Relaxed structures: Ga2AlPAs2

Hydrostatic pressure was applied to Ga2AlPAs2. The atoms and the lattice relaxed at each pressure.

Ga2AlPAs2 (P3m1), relaxed in PBEsol (Quantum ESPRESSO):
{"group": "P3m1", "cell": {"a": 3.957, "c": 9.687}, "sites": [["Al", "1b", "1/3", "2/3", 0.3404], ["As", "1a", 0, 0, 0.7471], ["As", "1b", "1/3", "2/3", 0.0866], ["Ga", "1a", 0, 0, 0.9996], ["Ga", "1c", "2/3", "1/3", 0.6602], ["P", "1c", "2/3", "1/3", 0.416]]}

Ga2AlPAs2 (P3m1), relaxed in ωB97X (VASP):
{"group": "P3m1", "cell": {"a": 3.949, "c": 9.741}, "sites": [["Al", "1b", "1/3", "2/3", 0.3397], ["As", "1a", 0, 0, 0.7473], ["As", "1b", "1/3", "2/3", 0.0867], ["Ga", "1a", 0, 0, 0.9991], ["Ga", "1c", "2/3", "1/3", 0.6605], ["P", "1c", "2/3", "1/3", 0.4166]]}

Ga2AlPAs2 (P3m1), relaxed in HSE06 (VASP):
{"group": "P3m1", "cell": {"a": 3.961, "c": 9.718}, "sites": [["Al", "1b", "1/3", "2/3", 0.3399], ["As", "1a", 0, 0, 0.7473], ["As", "1b", "1/3", "2/3", 0.0869], ["Ga", "1a", 0, 0, 0.9997], ["Ga", "1c", "2/3", "1/3", 0.6603], ["P", "1c", "2/3", "1/3", 0.4159]]}

Ga2AlPAs2 (P3m1), at 2 GPa, relaxed in PBEsol (Quantum ESPRESSO):
{"group": "P3m1", "cell": {"a": 3.925, "c": 9.606}, "sites": [["Al", "1b", "1/3", "2/3", 0.3405], ["As", "1a", 0, 0, 0.7472], ["As", "1b", "1/3", "2/3", 0.0867], ["Ga", "1a", 0, 0, 0.9996], ["Ga", "1c", "2/3", "1/3", 0.6602], ["P", "1c", "2/3", "1/3", 0.4158]]}

Ga2AlPAs2 (P3m1), at 2 GPa, relaxed in r2SCAN (VASP):
{"group": "P3m1", "cell": {"a": 3.928, "c": 9.619}, "sites": [["Al", "1b", "1/3", "2/3", 0.3402], ["As", "1a", 0, 0, 0.7473], ["As", "1b", "1/3", "2/3", 0.0867], ["Ga", "1a", 0, 0, 0.9995], ["Ga", "1c", "2/3", "1/3", 0.6605], ["P", "1c", "2/3", "1/3", 0.4158]]}

Ga2AlPAs2 (P3m1), at 2 GPa, relaxed in ωB97X (VASP):
{"group": "P3m1", "cell": {"a": 3.921, "c": 9.666}, "sites": [["Al", "1b", "1/3", "2/3", 0.3398], ["As", "1a", 0, 0, 0.7475], ["As", "1b", "1/3", "2/3", 0.0869], ["Ga", "1a", 0, 0, 0.9995], ["Ga", "1c", "2/3", "1/3", 0.6601], ["P", "1c", "2/3", "1/3", 0.4162]]}

Ga2AlPAs2 (P3m1), at 2 GPa, relaxed in HSE06 (VASP):
{"group": "P3m1", "cell": {"a": 3.93, "c": 9.64}, "sites": [["Al", "1b", "1/3", "2/3", 0.34], ["As", "1a", 0, 0, 0.7474], ["As", "1b", "1/3", "2/3", 0.0869], ["Ga", "1a", 0, 0, 0.9997], ["Ga", "1c", "2/3", "1/3", 0.6603], ["P", "1c", "2/3", "1/3", 0.4157]]}

Ga2AlPAs2 (P3m1), at 4 GPa, relaxed in PBEsol (Quantum ESPRESSO):
{"group": "P3m1", "cell": {"a": 3.895, "c": 9.533}, "sites": [["Al", "1b", "1/3", "2/3", 0.3406], ["As", "1a", 0, 0, 0.7473], ["As", "1b", "1/3", "2/3", 0.0868], ["Ga", "1a", 0, 0, 0.9996], ["Ga", "1c", "2/3", "1/3", 0.6601], ["P", "1c", "2/3", "1/3", 0.4156]]}

Ga2AlPAs2 (P3m1), at 4 GPa, relaxed in r2SCAN (VASP):
{"group": "P3m1", "cell": {"a": 3.9, "c": 9.548}, "sites": [["Al", "1b", "1/3", "2/3", 0.3402], ["As", "1a", 0, 0, 0.7473], ["As", "1b", "1/3", "2/3", 0.0868], ["Ga", "1a", 0, 0, 0.9995], ["Ga", "1c", "2/3", "1/3", 0.6605], ["P", "1c", "2/3", "1/3", 0.4157]]}

Ga2AlPAs2 (P3m1), at 4 GPa, relaxed in ωB97X (VASP):
{"group": "P3m1", "cell": {"a": 3.895, "c": 9.602}, "sites": [["Al", "1b", "1/3", "2/3", 0.3397], ["As", "1a", 0, 0, 0.7476], ["As", "1b", "1/3", "2/3", 0.087], ["Ga", "1a", 0, 0, 0.9996], ["Ga", "1c", "2/3", "1/3", 0.6601], ["P", "1c", "2/3", "1/3", 0.416]]}

Ga2AlPAs2 (P3m1), at 4 GPa, relaxed in HSE06 (VASP):
{"group": "P3m1", "cell": {"a": 3.902, "c": 9.57}, "sites": [["Al", "1b", "1/3", "2/3", 0.3401], ["As", "1a", 0, 0, 0.7474], ["As", "1b", "1/3", "2/3", 0.087], ["Ga", "1a", 0, 0, 0.9996], ["Ga", "1c", "2/3", "1/3", 0.6602], ["P", "1c", "2/3", "1/3", 0.4156]]}

Ga2AlPAs2 (P3m1), at 8 GPa, relaxed in PBEsol (Quantum ESPRESSO):
{"group": "P3m1", "cell": {"a": 3.845, "c": 9.406}, "sites": [["Al", "1b", "1/3", "2/3", 0.3407], ["As", "1a", 0, 0, 0.7473], ["As", "1b", "1/3", "2/3", 0.087], ["Ga", "1a", 0, 0, 0.9996], ["Ga", "1c", "2/3", "1/3", 0.66], ["P", "1c", "2/3", "1/3", 0.4153]]}

Ga2AlPAs2 (P3m1), at 8 GPa, relaxed in r2SCAN (VASP):
{"group": "P3m1", "cell": {"a": 3.851, "c": 9.425}, "sites": [["Al", "1b", "1/3", "2/3", 0.3403], ["As", "1a", 0, 0, 0.7474], ["As", "1b", "1/3", "2/3", 0.0869], ["Ga", "1a", 0, 0, 0.9996], ["Ga", "1c", "2/3", "1/3", 0.6603], ["P", "1c", "2/3", "1/3", 0.4154]]}

Ga2AlPAs2 (P3m1), at 8 GPa, relaxed in ωB97X (VASP):
{"group": "P3m1", "cell": {"a": 3.848, "c": 9.488}, "sites": [["Al", "1b", "1/3", "2/3", 0.3397], ["As", "1a", 0, 0, 0.7477], ["As", "1b", "1/3", "2/3", 0.0871], ["Ga", "1a", 0, 0, 0.9995], ["Ga", "1c", "2/3", "1/3", 0.6601], ["P", "1c", "2/3", "1/3", 0.4159]]}

Ga2AlPAs2 (P3m1), at 8 GPa, relaxed in HSE06 (VASP):
{"group": "P3m1", "cell": {"a": 3.852, "c": 9.445}, "sites": [["Al", "1b", "1/3", "2/3", 0.3402], ["As", "1a", 0, 0, 0.7475], ["As", "1b", "1/3", "2/3", 0.0872], ["Ga", "1a", 0, 0, 0.9996], ["Ga", "1c", "2/3", "1/3", 0.6601], ["P", "1c", "2/3", "1/3", 0.4154]]}
